Relaxed structures from a DFT study of interstitial Si in ZrO2 (P42/nmc)

They can include metastable forms and reference structures, such as a clean host or a free molecule. Learned potentials proposed many of the starting structures, and made any amorphous part.

A periodic cell (O96SiZr48), relaxed in r2SCAN:
145
Lattice="0 -7.2017 10.4544 7.2017 -10.8025 0 7.2017 10.8025 0" pbc="T T T"
O 8.134 -6.321 0.245
O 8.104 -2.709 0.195
O 4.446 -6.24 0.327
O 4.53 -2.708 0.259
O 11.684 -2.69 0.253
O 0.853 0.899 0.265
O 4.516 0.879 0.278
O 8.068 0.926 0.3
O 11.664 0.924 0.256
O 4.44 4.475 0.259
O 8.076 4.536 0.338
O 7.905 8.136 0.33
Zr 8.068 -4.525 1.246
Zr 8.108 -8.096 1.3
Zr 11.698 -4.514 1.27
Zr 0.875 -0.899 1.34
Zr 4.473 -0.895 1.339
Zr 8.068 -0.901 1.263
Zr 11.702 -0.88 1.29
Zr 4.494 2.693 1.32
Zr 8.066 2.706 1.348
Zr 11.667 2.707 1.304
Zr 4.448 -4.459 1.411
Zr 8.072 6.354 1.389
O 6.286 -8.095 2.335
O 9.89 -8.11 2.343
O 9.865 -4.476 2.264
O 9.878 -0.886 2.308
O 6.281 -0.839 2.309
O 9.882 2.739 2.343
O 6.3 -4.524 2.377
O 2.677 -0.932 2.373
O 13.481 -0.835 2.358
O 6.277 2.677 2.372
O 6.247 6.311 2.361
O 2.663 -4.505 2.462
O 8.026 -2.653 2.713
O 8.102 -6.294 2.84
O 11.711 -2.658 2.846
O 11.677 0.927 2.849
O 4.493 4.476 2.84
O 8.101 -9.88 2.87
O 4.475 -6.301 2.918
O 0.854 -2.692 2.923
O 4.49 -2.728 2.889
O 4.465 0.887 2.883
O 8.056 4.503 2.909
O 8.095 0.895 2.966
Zr 9.83 -2.725 3.731
Zr 6.299 -9.848 3.883
Zr 2.645 -6.344 3.947
Zr 6.312 -6.309 3.868
Zr 9.911 -6.283 3.903
Zr 6.341 -2.768 3.93
Zr 9.919 0.836 3.92
Zr 2.689 0.921 3.928
Zr 6.259 4.461 3.927
Zr 2.684 -2.706 3.954
Zr 13.438 -2.692 3.957
Zr 6.271 0.824 3.95
O 10.299 -4.494 4.755
O 6.333 -8.05 4.941
O 6.048 -1.009 4.868
O 10.066 -0.948 4.943
O 9.657 2.616 4.938
O 6.303 -11.636 4.957
O 9.887 -8.09 4.955
O 6.111 -4.584 5.021
O 2.611 -4.516 4.998
O 13.485 -4.504 4.963
O 2.675 -0.879 4.97
O 6.366 2.667 4.961
O 8.11 -3.041 5.216
O 4.489 -9.764 5.427
O 8.163 -6.244 5.429
O 8.087 -9.875 5.476
O 4.295 -6.355 5.513
O 11.793 -6.41 5.483
O 4.332 -2.752 5.53
O 0.868 -2.668 5.506
O 4.483 0.909 5.495
O 8.064 4.53 5.518
O 11.801 -2.654 5.634
O 7.856 0.769 5.68
Zr 8.104 -11.676 6.53
Zr 8.123 -8.078 6.487
Zr 11.779 -4.605 6.492
Zr 0.902 -4.452 6.532
Zr 4.379 -4.548 6.503
Zr 4.471 -0.937 6.5
Zr 11.838 -0.712 6.481
Zr 8.079 2.758 6.506
Zr 11.718 -8.156 6.564
Zr 4.515 -8.057 6.612
Zr 7.849 -4.605 6.612
Zr 9.639 -2.401 6.594
Si 7.854 -0.404 6.873
O 9.852 -4.558 7.298
O 6.345 -7.884 7.512
O 6.328 -0.759 7.489
O 6.312 -11.722 7.645
O 9.858 -11.67 7.559
O 2.659 -8.213 7.588
O 9.894 -8.043 7.558
O 2.667 -4.473 7.627
O 13.555 -4.539 7.599
O 6.315 2.601 7.611
O 6.109 -4.524 7.666
O 10.293 -0.818 7.914
O 8.078 -13.501 8.107
O 8.076 -9.836 8.052
O 4.651 -9.696 8.104
O 0.894 -6.376 8.109
O 4.416 -6.368 8.143
O 11.713 -6.28 8.095
O 8.077 -6.207 8.148
O 4.507 -2.558 8.119
O 4.459 0.906 8.117
O 8.121 -2.895 8.187
O 11.618 -2.941 8.181
O 8.15 0.694 8.192
Zr 6.236 -13.531 9.099
Zr 2.85 -9.899 9.146
Zr 9.877 -9.892 9.123
Zr 9.899 -6.273 9.128
Zr 2.686 -2.707 9.149
Zr 6.373 -9.954 9.203
Zr 2.648 -6.332 9.192
Zr 6.253 -6.315 9.176
Zr 13.494 -6.27 9.164
Zr 6.29 -2.738 9.168
Zr 6.243 0.923 9.214
Zr 9.886 -2.575 9.409
O 9.887 -11.692 10.144
O 6.26 -15.285 10.204
O 6.316 -11.737 10.216
O 2.669 -8.115 10.241
O 6.328 -8.118 10.164
O 9.87 -8.077 10.152
O 13.412 -8.06 10.197
O 2.682 -4.533 10.197
O 6.282 -4.487 10.232
O 9.894 -4.494 10.181
O 6.219 -0.929 10.163
O 9.811 -0.771 10.416

A periodic cell (O96SiZr48, charge +1, atomic moments summing to 0.8 μB), relaxed in r2SCAN:
145
Lattice="0 -7.2017 10.4544 7.2017 -10.8025 0 7.2017 10.8025 0" pbc="T T T"
O 8.109 -6.33 0.223
O 4.515 -2.716 0.236
O 8.095 -2.718 0.177
O 11.717 -2.708 0.243
O 0.886 0.895 0.238
O 11.676 0.897 0.234
O 4.473 4.478 0.227
O 4.54 0.896 0.266
O 8.066 0.897 0.283
O 8.117 4.517 0.317
O 7.987 8.134 0.285
O 4.441 -6.269 0.35
Zr 8.065 -4.531 1.233
Zr 8.129 -8.11 1.286
Zr 11.728 -4.534 1.258
Zr 0.904 -0.897 1.301
Zr 4.488 -0.895 1.306
Zr 8.063 -0.913 1.268
Zr 11.736 -0.893 1.284
Zr 4.503 2.697 1.307
Zr 8.063 2.696 1.33
Zr 11.685 2.676 1.297
Zr 8.085 6.343 1.339
Zr 4.455 -4.464 1.386
O 9.886 -4.436 2.222
O 6.305 -8.088 2.335
O 9.91 -8.085 2.334
O 2.692 -0.932 2.348
O 6.279 -0.884 2.311
O 9.891 -0.894 2.277
O 13.522 -0.839 2.344
O 9.891 2.693 2.333
O 6.277 6.324 2.348
O 2.666 -4.507 2.425
O 6.3 -4.528 2.364
O 6.281 2.671 2.364
O 8.035 -2.67 2.708
O 8.125 -9.861 2.847
O 8.122 -6.271 2.827
O 11.74 -2.631 2.849
O 11.706 0.908 2.822
O 4.506 4.51 2.815
O 4.476 -6.314 2.918
O 0.872 -2.694 2.887
O 4.49 -2.74 2.864
O 4.473 0.89 2.862
O 8.088 0.864 2.943
O 8.06 4.485 2.884
Zr 9.856 -2.73 3.659
Zr 6.32 -6.306 3.841
Zr 6.33 -9.83 3.864
Zr 2.646 -6.342 3.929
Zr 9.936 -6.28 3.895
Zr 2.695 -2.709 3.923
Zr 6.327 -2.748 3.905
Zr 13.495 -2.669 3.918
Zr 6.268 0.849 3.944
Zr 2.709 0.916 3.911
Zr 9.928 0.868 3.866
Zr 6.266 4.495 3.925
O 10.299 -4.462 4.711
O 6.278 -11.63 4.945
O 9.889 -8.094 4.944
O 6.35 -8.037 4.942
O 6.052 -1.002 4.864
O 10.02 -0.915 4.903
O 9.611 2.622 4.909
O 6.307 2.7 4.945
O 6.126 -4.586 5.011
O 2.606 -4.513 4.975
O 13.431 -4.452 4.958
O 2.671 -0.883 4.952
O 8.095 -3.024 5.221
O 4.491 -9.727 5.394
O 8.175 -6.256 5.423
O 8.077 -9.885 5.454
O 4.282 -6.355 5.506
O 11.754 -6.371 5.472
O 4.338 -2.753 5.497
O 0.856 -2.662 5.472
O 4.474 0.911 5.481
O 8.017 4.555 5.489
O 11.692 -2.587 5.719
O 7.761 0.825 5.672
Zr 8.122 -11.683 6.518
Zr 4.679 -11.437 6.458
Zr 8.129 -8.098 6.471
Zr 11.709 -8.133 6.529
Zr 11.759 -4.554 6.499
Zr 4.381 -4.539 6.485
Zr 0.9 -4.443 6.518
Zr 9.548 -2.306 6.53
Zr 4.472 -0.936 6.473
Zr 8.068 2.785 6.496
Zr 4.53 -8.032 6.619
Zr 7.827 -4.644 6.585
Si 7.801 -0.359 6.845
O 9.81 -4.398 7.233
O 9.87 -11.669 7.543
O 6.363 -7.906 7.527
O 6.298 -0.739 7.498
O 6.314 -11.72 7.621
O 2.663 -8.192 7.559
O 9.886 -8.034 7.557
O 13.567 -4.554 7.583
O 2.667 -4.492 7.61
O 6.29 2.658 7.603
O 6.119 -4.525 7.652
O 10.31 -0.861 7.855
O 8.083 -9.852 8.033
O 8.098 -13.497 8.075
O 4.635 -9.725 8.068
O 0.898 -6.375 8.086
O 4.438 -6.365 8.133
O 8.095 -6.179 8.129
O 11.67 -6.226 8.081
O 4.512 -2.581 8.082
O 4.458 0.928 8.105
O 8.12 -2.832 8.156
O 8.142 0.727 8.156
O 11.664 -3.025 8.273
Zr 6.283 -13.551 9.121
Zr 2.827 -9.908 9.14
Zr 9.878 -9.917 9.107
Zr 13.478 -6.277 9.128
Zr 2.704 -2.711 9.127
Zr 6.301 -2.729 9.146
Zr 6.371 -9.948 9.191
Zr 2.652 -6.324 9.159
Zr 6.265 -6.309 9.177
Zr 9.895 -6.342 9.151
Zr 6.231 0.926 9.201
Zr 9.934 -2.648 9.403
O 9.888 -11.709 10.126
O 6.271 -15.311 10.206
O 6.303 -11.738 10.203
O 2.709 -8.11 10.202
O 6.308 -8.124 10.166
O 9.885 -8.113 10.155
O 13.44 -8.069 10.19
O 2.695 -4.524 10.188
O 6.323 -4.48 10.218
O 9.89 -4.535 10.174
O 6.273 -0.926 10.161
O 9.844 -0.816 10.352

A periodic cell (O96SiZr48, charge +3, atomic moments summing to 0.8 μB), relaxed in r2SCAN:
145
Lattice="0 -7.2017 10.4544 7.2017 -10.8025 0 7.2017 10.8025 0" pbc="T T T"
O 4.588 -6.319 0.215
O 4.471 -2.665 0.233
O 8.105 -2.666 0.222
O 11.665 -2.713 0.23
O 8.114 0.919 0.232
O 11.778 0.939 0.204
O 4.415 0.965 0.195
O 4.414 4.454 0.193
O 8.109 4.516 0.237
O 8.105 8.091 0.226
O 0.802 0.941 0.344
O 7.962 -6.301 0.357
Zr 4.503 -4.462 1.297
Zr 8.105 -4.495 1.278
Zr 11.708 -4.494 1.283
Zr 0.902 -0.869 1.281
Zr 4.488 -0.89 1.29
Zr 8.113 -0.897 1.298
Zr 11.723 -0.92 1.286
Zr 4.585 2.712 1.343
Zr 8.119 2.716 1.3
Zr 11.646 2.711 1.325
Zr 8.112 6.329 1.309
Zr 8.108 -8.08 1.619
O 2.7 -4.471 2.307
O 6.299 -4.493 2.334
O 9.911 -4.512 2.321
O 2.702 -0.857 2.319
O 6.308 -0.906 2.32
O 9.91 -0.913 2.325
O 13.507 -0.878 2.325
O 6.311 6.322 2.287
O 6.214 -8.084 2.382
O 10.003 -8.083 2.382
O 6.329 2.699 2.353
O 9.906 2.699 2.351
O 4.47 -6.266 2.832
O 4.497 -2.682 2.827
O 8.11 -2.693 2.839
O 11.718 -2.699 2.825
O 4.538 0.893 2.821
O 8.114 0.894 2.828
O 11.687 0.881 2.824
O 4.553 4.526 2.826
O 8.109 -9.896 2.922
O 8.112 -6.28 2.946
O 0.909 -2.678 2.877
O 8.116 4.493 2.876
Zr 6.27 -9.883 3.901
Zr 2.703 -6.304 3.923
Zr 6.264 -6.282 3.904
Zr 9.957 -6.282 3.903
Zr 2.706 -2.688 3.902
Zr 6.305 -2.709 3.865
Zr 9.914 -2.708 3.863
Zr 13.512 -2.682 3.893
Zr 2.748 0.921 3.903
Zr 6.32 0.86 3.882
Zr 9.911 0.857 3.881
Zr 6.326 4.497 3.919
O 6.333 -11.668 4.946
O 2.637 -4.495 4.886
O 6.306 -4.491 4.945
O 9.918 -4.491 4.941
O 13.612 -4.493 4.857
O 2.695 -0.864 4.939
O 6.263 -0.925 4.936
O 9.963 -0.931 4.94
O 6.342 2.658 4.942
O 9.895 2.655 4.94
O 6.264 -8.076 4.967
O 9.955 -8.073 4.97
O 8.116 -9.83 5.44
O 4.475 -6.294 5.433
O 11.751 -6.297 5.428
O 4.471 -2.702 5.429
O 8.112 -2.704 5.444
O 11.761 -2.705 5.432
O 8.117 0.819 5.4
O 4.505 0.902 5.448
O 4.519 -9.909 5.455
O 8.112 -6.288 5.496
O 0.914 -2.652 5.583
O 8.121 4.454 5.576
Zr 8.11 -11.573 6.427
Zr 8.112 2.568 6.412
Zr 4.535 -8.103 6.483
Zr 8.116 -8.067 6.508
Zr 11.682 -8.097 6.485
Zr 0.904 -4.499 6.464
Zr 4.556 -4.49 6.468
Zr 8.118 -4.498 6.487
Zr 11.673 -4.494 6.475
Zr 4.529 -0.907 6.473
Zr 8.123 -0.942 6.5
Zr 11.704 -0.918 6.481
O 13.419 -4.567 7.391
O 9.861 -11.872 7.541
O 2.658 -7.927 7.541
O 2.819 -4.494 7.451
O 6.341 -0.838 7.528
O 9.902 -0.841 7.541
O 6.362 2.849 7.545
O 6.362 -11.853 7.559
O 6.337 -8.158 7.559
O 9.888 -8.18 7.56
O 6.347 -4.493 7.583
O 9.886 -4.494 7.585
O 4.628 -6.35 8.024
O 11.591 -6.373 8.029
O 11.627 -2.657 8.04
O 4.626 -2.642 8.025
O 8.116 0.968 8.046
O 8.107 -9.977 8.07
O 4.505 -9.879 8.063
O 8.117 -6.328 8.077
O 8.12 -2.66 8.062
O 4.507 0.886 8.059
O 8.092 -14.021 8.434
O 0.907 -5.801 8.425
Zr 6.13 -13.312 9.131
Zr 2.707 -9.943 9.129
Zr 6.312 -9.804 9.122
Zr 9.904 -9.842 9.137
Zr 13.304 -6.463 9.083
Zr 2.916 -6.419 9.066
Zr 6.371 -6.263 9.133
Zr 9.861 -6.273 9.146
Zr 6.373 -2.717 9.129
Zr 9.876 -2.707 9.129
Zr 2.91 -2.575 9.066
Zr 6.314 0.835 9.105
Si 8.062 -15.323 9.554
O 6.395 -15.303 9.924
O 2.512 -4.491 10.002
O 6.256 -0.926 10.15
O 9.876 -11.686 10.155
O 6.255 -11.602 10.18
O 13.455 -8.17 10.163
O 2.691 -8.111 10.157
O 9.929 -8.065 10.176
O 6.273 -8.047 10.18
O 6.316 -4.489 10.21
O 9.913 -4.485 10.209
O 9.947 -0.917 10.158

A periodic cell (O40SiZr20, charge +2), relaxed in r2SCAN:
61
Lattice="3.6008 7.2017 -5.2272 3.6008 7.2017 5.2272 7.2017 -3.6008 -5.2272" pbc="T T T"
O 9.85 2.706 -8.129
O 8.086 4.496 -7.621
Zr 9.961 4.502 -6.581
Zr 6.435 4.24 -6.477
O 6.035 6.325 -5.836
O 9.909 2.703 -5.54
O 6.291 2.547 -5.418
O 9.816 6.241 -5.412
O 8 7.966 -5.09
O 8.161 0.855 -4.98
O 4.514 4.462 -4.991
O 7.974 4.465 -5.005
O 11.579 7.994 -4.955
Zr 4.537 2.688 -3.954
Zr 8.06 9.744 -4.046
Zr 8.149 -0.936 -3.897
Zr 8.132 2.644 -3.899
Zr 11.719 6.295 -3.94
Zr 11.588 9.942 -3.895
Zr 8.234 6.187 -3.836
Zr 4.482 6.256 -3.823
O 6.324 6.198 -3.095
O 9.923 2.675 -2.942
O 6.34 2.822 -2.886
O 6.347 -0.954 -2.779
O 2.683 2.616 -2.849
O 10.006 6.179 -2.759
O 6.4 9.977 -2.824
O 9.742 9.972 -2.795
O 4.705 0.986 -2.476
O 8.131 7.981 -2.467
O 8.084 0.888 -2.39
O 4.426 4.463 -2.376
O 8.113 4.54 -2.374
O 11.652 8.151 -2.38
O 4.567 8.092 -2.342
Zr 2.981 1 -1.486
Zr 6.285 4.43 -1.373
Zr 6.387 0.816 -1.25
Zr 2.642 4.49 -1.297
Zr 9.882 7.996 -1.318
Zr 6.361 8.175 -1.314
Zr 9.786 4.453 -1.159
Zr 6.221 11.794 -1.242
O 6.007 6.306 -0.547
O 9.108 2.703 -0.35
O 2.633 2.606 -0.246
O 6.213 2.624 -0.229
O 9.862 6.319 -0.173
O 6.286 9.941 -0.226
O 4.413 4.39 0.244
O 8.018 8.082 0.155
O 4.434 8.159 0.245
O 7.865 4.63 0.26
O 0.586 0.855 0.418
Zr 4.555 6.267 1.02
Zr 8.207 6.335 1.31
O 6.381 6.65 2.044
O 4.693 4.934 2.898
O 4.545 7.835 3.048
Si 4.557 6.333 3.832

A periodic cell (O40SiZr20, charge +2), relaxed in r2SCAN:
61
Lattice="3.6008 7.2017 -5.2272 3.6008 7.2017 5.2272 7.2017 -3.6008 -5.2272" pbc="T T T"
O 9.962 2.749 -8.028
O 8.059 4.443 -7.587
Zr 6.252 4.485 -6.568
Zr 9.859 4.5 -6.558
O 5.742 6.233 -5.86
O 6.309 2.728 -5.365
O 9.838 2.743 -5.386
O 9.957 6.28 -5.35
O 13.57 9.986 -5.39
O 4.331 4.359 -5.018
O 7.98 4.635 -4.989
O 8.134 0.89 -4.893
O 11.738 8.161 -4.913
O 8.159 8.1 -4.791
Si 6.352 8.223 -4.57
Zr 11.81 6.223 -4.085
Zr 8.082 2.791 -4.03
Zr 4.416 6.15 -4.041
Zr 8.25 10.13 -3.984
Zr 7.804 -0.819 -3.763
Zr 4.649 2.67 -3.838
Zr 8.429 6.318 -3.754
Zr 11.723 9.906 -3.777
O 6.311 6.873 -3.455
O 6.342 9.409 -3.335
O 2.722 2.851 -2.997
O 9.877 9.916 -2.777
O 6.084 -0.888 -2.738
O 6.446 2.687 -2.732
O 9.723 2.669 -2.738
O 10.146 6.401 -2.724
O 4.686 4.641 -2.466
O 7.92 11.595 -2.472
O 4.572 0.994 -2.38
O 8.132 4.714 -2.379
O 8.093 0.632 -2.253
O 4.402 8.281 -2.3
O 8.211 7.943 -2.237
O 11.764 8.325 -2.236
Zr 2.643 0.869 -1.733
Zr 6.298 8.108 -1.392
Zr 2.778 4.52 -1.339
Zr 9.961 8.141 -1.261
Zr 6.304 0.868 -1.242
Zr 6.376 4.402 -1.246
Zr 9.896 4.581 -1.24
Zr 6.246 11.816 -1.206
O 6.56 6.283 -0.581
O 3.028 2.721 -0.451
O 6.108 9.905 -0.494
O 6.278 2.677 -0.147
O 9.854 6.341 -0.129
O 4.62 4.656 0.15
O 8.109 4.447 0.237
O 4.607 7.986 0.205
O 0.933 1.041 0.347
O 8.019 8.187 0.291
Zr 8.004 6.312 1.169
Zr 4.282 6.325 1.373
O 6.228 6.221 2.13
O 4.338 8.047 2.717

A periodic cell (O96SiZr48, charge +4), relaxed in r2SCAN:
145
Lattice="0 -7.2017 10.4544 7.2017 -10.8025 0 7.2017 10.8025 0" pbc="T T T"
O 4.588 -6.376 0.244
O 8.08 -6.194 0.243
O 4.518 -2.81 0.246
O 8.073 0.902 0.201
O 11.731 0.9 0.201
O 8.018 4.432 0.247
O 4.518 4.601 0.248
O 8.007 -2.625 0.263
O 11.794 -2.63 0.267
O 8.096 8.009 0.253
O 1.311 0.891 0.473
O 4.095 0.907 0.476
Zr 7.94 -7.892 1.288
Zr 4.504 -4.615 1.306
Zr 8.101 -4.389 1.309
Zr 11.7 -4.394 1.311
Zr 0.725 -1.099 1.315
Zr 4.664 -1.112 1.287
Zr 8.138 -0.858 1.317
Zr 11.654 -0.862 1.315
Si 2.702 0.899 1.339
Zr 8.145 2.667 1.313
Zr 11.665 2.661 1.316
Zr 4.67 2.903 1.308
Zr 8.102 6.197 1.305
O 2.711 -0.524 2.159
O 2.69 2.318 2.163
O 6.241 -8.067 2.369
O 2.703 -4.478 2.37
O 6.302 -4.505 2.366
O 9.898 -4.522 2.386
O 13.426 -0.951 2.379
O 6.362 -0.934 2.373
O 9.898 -0.906 2.373
O 9.904 2.702 2.359
O 6.373 2.752 2.374
O 6.301 6.3 2.369
O 8.109 0.903 2.844
O 11.693 0.897 2.844
O 8.161 -6.432 2.854
O 4.49 -6.284 2.873
O 8.111 -2.72 2.878
O 11.682 -2.729 2.883
O 0.954 -2.574 2.863
O 4.446 -2.575 2.856
O 4.442 4.373 2.859
O 8.12 4.528 2.878
O 8.06 -9.939 2.992
O 4.54 0.923 2.995
Zr 6.298 -9.908 3.937
Zr 2.704 -6.338 3.921
Zr 6.302 -6.306 3.947
Zr 6.3 -2.688 3.947
Zr 9.897 -2.65 3.922
Zr 6.303 0.895 3.936
Zr 9.901 0.904 3.939
Zr 6.309 4.497 3.949
Zr 9.901 -6.168 4.005
Zr 2.701 -2.831 4.002
Zr 13.494 -2.69 3.951
Zr 2.7 0.888 4.142
O 9.9 -8.033 4.933
O 2.7 -0.98 4.94
O 6.359 -11.693 4.993
O 6.364 -8.115 4.981
O 2.702 -4.574 4.992
O 6.307 -4.495 4.968
O 13.496 -4.497 4.971
O 9.9 -4.419 5.016
O 6.24 -0.889 4.989
O 9.903 -0.885 4.986
O 6.239 2.688 4.984
O 9.9 2.691 4.952
O 4.51 -9.901 5.474
O 4.563 -6.327 5.486
O 11.681 -6.25 5.468
O 8.118 -6.249 5.466
O 0.908 -2.749 5.479
O 4.492 -2.748 5.478
O 8.056 -2.661 5.473
O 11.747 -2.662 5.474
O 8.092 0.9 5.475
O 8.04 4.476 5.487
O 8.199 -9.91 5.572
O 4.4 0.891 5.574
Zr 8.097 -11.742 6.547
Zr 4.525 -8.122 6.533
Zr 8.113 -8.074 6.516
Zr 11.693 -8.075 6.517
Zr 0.872 -4.528 6.543
Zr 4.531 -4.528 6.542
Zr 8.105 -4.447 6.527
Zr 11.697 -4.447 6.527
Zr 4.507 -0.94 6.549
Zr 8.098 -0.882 6.548
Zr 11.705 -0.882 6.546
Zr 8.076 2.681 6.533
O 2.699 -8.013 7.504
O 2.702 -4.584 7.522
O 6.3 -11.707 7.605
O 9.903 -11.697 7.58
O 6.332 -8.084 7.592
O 9.903 -8.117 7.578
O 6.332 -4.511 7.598
O 9.901 -4.473 7.591
O 13.471 -4.511 7.597
O 6.303 -0.904 7.608
O 9.901 -0.912 7.583
O 6.27 2.72 7.595
O 8.146 -6.299 8.048
O 11.658 -6.298 8.048
O 8.11 -13.528 8.082
O 4.492 -9.878 8.08
O 8.092 -9.91 8.132
O 0.849 -6.298 8.137
O 4.554 -6.296 8.134
O 4.494 -2.723 8.086
O 8.095 -2.696 8.096
O 11.706 -2.695 8.096
O 4.513 0.893 8.135
O 8.111 0.926 8.084
Zr 2.702 -6.3 8.965
Zr 6.316 -13.485 9.132
Zr 6.293 -9.918 9.132
Zr 9.903 -9.877 9.102
Zr 6.398 -6.3 9.052
Zr 9.902 -6.301 9.139
Zr 13.406 -6.304 9.052
Zr 6.286 -2.683 9.139
Zr 9.9 -2.729 9.107
Zr 2.7 -2.647 9.149
Zr 6.311 0.89 9.139
Zr 2.7 -9.956 9.152
O 2.73 -8.175 10.08
O 2.684 -4.425 10.093
O 6.478 -15.376 10.208
O 6.301 -11.703 10.184
O 9.9 -11.622 10.226
O 9.904 -8.089 10.213
O 6.126 -8.028 10.21
O 13.676 -8.027 10.219
O 6.126 -4.573 10.213
O 9.9 -4.514 10.211
O 9.903 -0.981 10.217
O 6.307 -0.898 10.189

A periodic cell (O40SiZr20, charge +3, net moment 1 μB), relaxed in HSE06:
61
Lattice="3.6008 7.2017 -5.2272 3.6008 7.2017 5.2272 7.2017 -3.6008 -5.2272" pbc="T T T"
O 9.846 2.626 -8.094
O 8.004 4.477 -7.666
Zr 6.301 4.501 -6.461
Zr 9.757 4.479 -6.452
Si 8.088 -0.938 -5.908
O 9.742 2.587 -5.481
O 6.388 2.657 -5.455
O 6.212 6.325 -5.457
O 10.007 6.299 -5.508
O 13.652 9.957 -5.478
O 8.084 4.504 -5.053
O 8.105 8.124 -5.071
O 4.524 4.465 -5.04
O 8.005 0.506 -4.712
O 11.769 8.141 -4.728
Zr 4.547 2.652 -3.954
Zr 8.053 6.309 -3.954
Zr 11.693 10.044 -4.027
Zr 8.1 2.595 -3.939
Zr 11.702 6.261 -3.892
Zr 4.498 6.372 -3.935
Zr 8.257 9.914 -3.86
Zr 8.114 -0.925 -3.22
O 2.83 2.708 -2.953
O 9.784 6.165 -2.996
O 6.299 2.593 -2.858
O 9.959 2.727 -2.876
O 6.299 6.35 -2.858
O 6.17 -1.016 -2.765
O 10.029 9.621 -2.819
O 6.447 9.933 -2.736
O 4.578 0.854 -2.452
O 7.985 4.373 -2.537
O 4.6 4.563 -2.532
O 8.055 8.061 -2.44
O 8.192 11.675 -2.423
O 8.148 0.921 -2.144
O 4.468 8.029 -2.138
O 11.685 7.529 -1.917
Zr 9.701 4.39 -1.485
Zr 2.892 4.55 -1.469
Zr 2.913 0.837 -1.364
Zr 6.296 4.47 -1.37
Zr 9.715 8.141 -1.336
Zr 6.273 0.923 -1.239
Zr 6.344 8.025 -1.235
Zr 6.444 11.67 -1.203
O 2.584 2.707 -0.455
O 9.986 6.237 -0.493
O 6.238 9.85 -0.25
O 6.357 2.72 -0.234
O 6.265 6.218 -0.229
O 4.392 4.386 0.045
O 8.203 4.556 0.049
O 8.111 8.032 0.167
O 0.935 1.245 0.524
O 4.47 7.992 0.497
Zr 4.519 6.093 1.206
Zr 7.976 6.24 1.353
O 6.204 6.499 2.409
O 4.517 8.596 3.321

A periodic cell (O40SiZr20, charge +1, net moment 1 μB), relaxed in HSE06:
61
Lattice="3.6008 7.2017 -5.2272 3.6008 7.2017 5.2272 7.2017 -3.6008 -5.2272" pbc="T T T"
O 9.908 3.139 -8.417
O 7.964 4.586 -7.673
Zr 9.826 4.49 -6.78
Zr 6.269 4.528 -6.505
O 10.298 2.74 -5.845
O 13.479 9.971 -5.656
O 6.096 6.317 -5.573
O 6.133 2.65 -5.405
O 10.033 6.254 -5.44
O 8.133 4.188 -5.173
O 8.174 0.941 -5.1
O 11.658 8.262 -5.059
O 4.435 4.546 -5.047
O 8.092 8.071 -4.717
Zr 4.413 2.805 -3.965
Zr 4.522 6.324 -4.02
Zr 11.859 6.579 -3.997
Zr 11.642 10.025 -3.971
Zr 7.793 2.564 -3.89
Zr 8.088 9.981 -3.907
Zr 8.12 -0.854 -3.82
Zr 9.584 4.881 -3.828
Si 7.876 6.899 -3.534
O 9.782 2.619 -3.308
O 6.312 6.607 -2.987
O 6.254 -0.856 -2.803
O 2.689 2.713 -2.786
O 6.103 2.69 -2.784
O 9.876 9.873 -2.822
O 6.339 9.984 -2.84
O 10.29 6.465 -2.573
O 4.504 4.671 -2.478
O 11.925 8.397 -2.461
O 8.008 0.916 -2.411
O 8.105 11.771 -2.436
O 8.13 4.305 -2.308
O 4.523 8.339 -2.32
O 8.14 8.003 -2.199
O 4.421 0.787 -2.14
Zr 2.49 0.866 -1.381
Zr 10.137 8.171 -1.397
Zr 6.284 11.822 -1.432
Zr 6.297 4.462 -1.321
Zr 6.219 0.827 -1.206
Zr 2.8 4.447 -1.245
Zr 6.222 8.174 -1.187
Zr 9.856 4.731 -0.985
O 6.143 6.291 -0.372
O 6.237 10.084 -0.266
O 2.717 2.659 -0.212
O 6.261 2.723 -0.225
O 9.785 6.557 -0.054
O 4.51 4.434 0.175
O 8.03 4.638 0.232
O 0.817 1.028 0.259
O 4.566 8.216 0.427
O 7.709 8.19 0.455
Zr 4.538 6.266 1.185
Zr 8.063 6.433 1.403
O 6.232 6.39 2.313
O 4.248 7.907 2.907

A periodic cell (O40SiZr20, charge +3, net moment 1 μB), relaxed in DD-RSH-CAM:
61
Lattice="3.6008 7.2017 -5.2272 3.6008 7.2017 5.2272 7.2017 -3.6008 -5.2272" pbc="T T T"
O 9.85 2.625 -8.107
O 7.995 4.481 -7.657
Zr 6.299 4.497 -6.451
Zr 9.754 4.488 -6.457
Si 8.089 -0.939 -5.915
O 9.725 2.596 -5.497
O 6.388 2.659 -5.46
O 6.211 6.321 -5.464
O 10.004 6.3 -5.518
O 13.663 9.953 -5.495
O 8.102 8.124 -5.066
O 4.524 4.462 -5.026
O 8.082 4.511 -5.041
O 8.009 0.498 -4.718
O 11.778 8.143 -4.719
Zr 4.546 2.647 -3.951
Zr 11.693 10.036 -4.024
Zr 8.098 2.608 -3.938
Zr 8.052 6.318 -3.948
Zr 11.703 6.263 -3.891
Zr 4.496 6.361 -3.935
Zr 8.26 9.916 -3.855
Zr 8.116 -0.925 -3.225
O 2.83 2.711 -2.967
O 9.783 6.159 -3.009
O 6.3 2.585 -2.867
O 9.953 2.733 -2.89
O 6.294 6.357 -2.869
O 6.167 -1.014 -2.778
O 10.033 9.613 -2.829
O 6.447 9.936 -2.746
O 7.979 4.374 -2.521
O 4.604 4.561 -2.516
O 4.577 0.856 -2.437
O 8.053 8.056 -2.425
O 8.196 11.677 -2.413
O 8.148 0.907 -2.133
O 4.468 8.043 -2.128
O 11.684 7.522 -1.911
Zr 9.697 4.39 -1.48
Zr 2.891 4.553 -1.466
Zr 2.908 0.834 -1.361
Zr 6.295 4.471 -1.364
Zr 9.717 8.143 -1.336
Zr 6.273 0.921 -1.239
Zr 6.345 8.026 -1.236
Zr 6.445 11.658 -1.203
O 2.574 2.706 -0.48
O 9.999 6.238 -0.513
O 6.244 9.843 -0.259
O 6.36 2.722 -0.24
O 6.266 6.214 -0.231
O 4.381 4.391 0.06
O 8.208 4.558 0.072
O 8.118 8.026 0.177
O 0.94 1.251 0.518
O 4.465 7.989 0.508
Zr 4.518 6.099 1.21
Zr 7.981 6.245 1.359
O 6.209 6.5 2.395
O 4.516 8.601 3.324
